Trigonal Cd8SeTe7 from first principles

The starting structure is that of CdTe (F-43m), with 1/8 of the Te replaced by Se in one ordered arrangement.

r2SCAN: meta-GGA DFT (our DFT code), gave the structure
PBEsol: plane-wave DFT (our DFT code), relaxed for itself
PET-OMat-S: machine-learned potential, relaxed for itself

Computing times, on virtual CPUs of a shared AMD EPYC server
Method | k-points | One run
r2SCAN (our DFT code) | 6×6×6 | 3.1 min on 2 CPUs
r2SCAN (VASP) | 6×6×6 | not given
PBEsol (our DFT code) | 6×6×6 | 1.9 min on 2 CPUs
TASK (VASP) | 6×6×6 | not given
r2SCAN+D4 (our DFT code) | 6×6×6 | 1.9 min on 2 CPUs
HISS (our DFT code) | 3×3×3 | 82 s on 6 CPUs
HSE06 (our DFT code) | 3×3×3 | 70 s on 6 CPUs
HSE06 (VASP) | 3×3×3 | not given
PET-OMat-S | n/a | under 1 s on 1 CPU
One run is the wall time to compute the 16-atom cell from scratch, at fixed geometry with those k-points, plus any analysis of its bands, orbitals and charges, which differs between methods. Semilocal runs correct the energies, forces and stresses of HISS (our DFT code), HSE06 (our DFT code) and HSE06 (VASP) for a coarse k-mesh, and a single run's time leaves them out.

Trigonal, R3m (No. 160, hexagonal axes), with a = 4.602 Å, c = 90.076 Å
Se 3a (0, 0, 0.2184)
Cd 3a (0, 0, 0.9991), 3a (0, 0, 0.6235), 3a (0, 0, 0.2479), 3a (0, 0, 0.8772), 3a (0, 0, 0.5015), 3a (0, 0, 0.1259), 3a (0, 0, 0.7503), 3a (0, 0, 0.3747)
Te 3a (0, 0, 0.9676), 3a (0, 0, 0.5920), 3a (0, 0, 0.8456), 3a (0, 0, 0.4700), 3a (0, 0, 0.0944), 3a (0, 0, 0.7188), 3a (0, 0, 0.3432)

At 0 K, PBEsol finds no imaginary vibration at the zone centre.

Method | Formation energy (eV/atom) | Bulk modulus (GPa) | Shear modulus (GPa)
r2SCAN | −0.583 | n/a | n/a
PBEsol | −0.398 | 42 | 14
PET-OMat-S | −0.476 | 35 | 13